Relaxed structures: MgZn5Se2Te4

One point defect at a time was put into MgZn5Se2Te4: Zn vacancy (site 2 of 5); Se-on-Te antisite (site 4 of 4). The perfect cell has 36 atoms. Its lattice was held, and the atoms relaxed.

A neutral Zn vacancy (site 2 of 5) in MgZn5Se2Te4 (P3m1), 36-atom cell, relaxed in r2SCAN (VASP):
{"group": "P31m", "cell": {"a": 7.353, "c": 21.046}, "sites": [["Mg", "3c", 0, 0.6824, 0.3394], ["Se", "1a", 0, 0, 0.6363], ["Se", "2b", "1/3", "2/3", 0.6358], ["Se", "3c", 0, 0.6662, 0.7876], ["Te", "1a", 0, 0, 0.2745], ["Te", "1a", 0, 0, 0.9471], ["Te", "2b", "1/3", "2/3", 0.2852], ["Te", "2b", "1/3", "2/3", 0.9484], ["Te", "3c", 0, 0.6671, 0.4729], ["Te", "3c", 0, 0.6874, 0.1187], ["Zn", "1a", 0, 0, 0.5195], ["Zn", "1a", 0, 0, 0.8215], ["Zn", "2b", "1/3", "2/3", 0.1584], ["Zn", "2b", "1/3", "2/3", 0.5189], ["Zn", "2b", "1/3", "2/3", 0.8221], ["Zn", "3c", 0, 0.6663, 0.6705], ["Zn", "3c", 0, 0.6668, 0.9952]]}

A neutral Zn vacancy (site 2 of 5) in MgZn5Se2Te4 (P3m1), 36-atom cell, relaxed in PBEsol (VASP):
{"group": "P31m", "cell": {"a": 7.303, "c": 20.947}, "sites": [["Mg", "3c", 0, 0.6861, 0.339], ["Se", "1a", 0, 0, 0.6372], ["Se", "2b", "1/3", "2/3", 0.6358], ["Se", "3c", 0, 0.6658, 0.788], ["Te", "1a", 0, 0, 0.2692], ["Te", "1a", 0, 0, 0.9468], ["Te", "2b", "1/3", "2/3", 0.2838], ["Te", "2b", "1/3", "2/3", 0.9494], ["Te", "3c", 0, 0.6679, 0.473], ["Te", "3c", 0, 0.695, 0.1197], ["Zn", "1a", 0, 0, 0.5205], ["Zn", "1a", 0, 0, 0.8212], ["Zn", "2b", "1/3", "2/3", 0.1567], ["Zn", "2b", "1/3", "2/3", 0.5188], ["Zn", "2b", "1/3", "2/3", 0.823], ["Zn", "3c", 0, 0.6656, 0.6707], ["Zn", "3c", 0, 0.6682, 0.9962]]}

A neutral Se-on-Te antisite (site 4 of 4) in MgZn5Se2Te4 (P3m1), 36-atom cell, relaxed in r2SCAN (VASP):
{"group": "P31m", "cell": {"a": 7.353, "c": 21.046}, "sites": [["Mg", "3c", 0, 0.6641, 0.3404], ["Se", "1a", 0, 0, 0.6363], ["Se", "1a", 0, 0, 0.9462], ["Se", "2b", "1/3", "2/3", 0.6372], ["Se", "3c", 0, 0.6689, 0.789], ["Te", "1a", 0, 0, 0.2873], ["Te", "2b", "1/3", "2/3", 0.2842], ["Te", "2b", "1/3", "2/3", 0.9477], ["Te", "3c", 0, 0.666, 0.4737], ["Te", "3c", 0, 0.6703, 0.1147], ["Zn", "1a", 0, 0, 0.1623], ["Zn", "1a", 0, 0, 0.5193], ["Zn", "1a", 0, 0, 0.8264], ["Zn", "2b", "1/3", "2/3", 0.1582], ["Zn", "2b", "1/3", "2/3", 0.52], ["Zn", "2b", "1/3", "2/3", 0.8222], ["Zn", "3c", 0, 0.6678, 0.6715], ["Zn", "3c", 0, 0.6839, 0.9885]]}

A neutral Se-on-Te antisite (site 4 of 4) in MgZn5Se2Te4 (P3m1), 36-atom cell, relaxed in PBEsol (VASP):
{"group": "P31m", "cell": {"a": 7.303, "c": 20.947}, "sites": [["Mg", "3c", 0, 0.6626, 0.3407], ["Se", "1a", 0, 0, 0.6365], ["Se", "1a", 0, 0, 0.9459], ["Se", "2b", "1/3", "2/3", 0.6381], ["Se", "3c", 0, 0.669, 0.7894], ["Te", "1a", 0, 0, 0.287], ["Te", "2b", "1/3", "2/3", 0.2825], ["Te", "2b", "1/3", "2/3", 0.9476], ["Te", "3c", 0, 0.6654, 0.4745], ["Te", "3c", 0, 0.6711, 0.114], ["Zn", "1a", 0, 0, 0.1625], ["Zn", "1a", 0, 0, 0.5192], ["Zn", "1a", 0, 0, 0.8265], ["Zn", "2b", "1/3", "2/3", 0.1568], ["Zn", "2b", "1/3", "2/3", 0.521], ["Zn", "2b", "1/3", "2/3", 0.8221], ["Zn", "3c", 0, 0.6686, 0.6719], ["Zn", "3c", 0, 0.6841, 0.988]]}
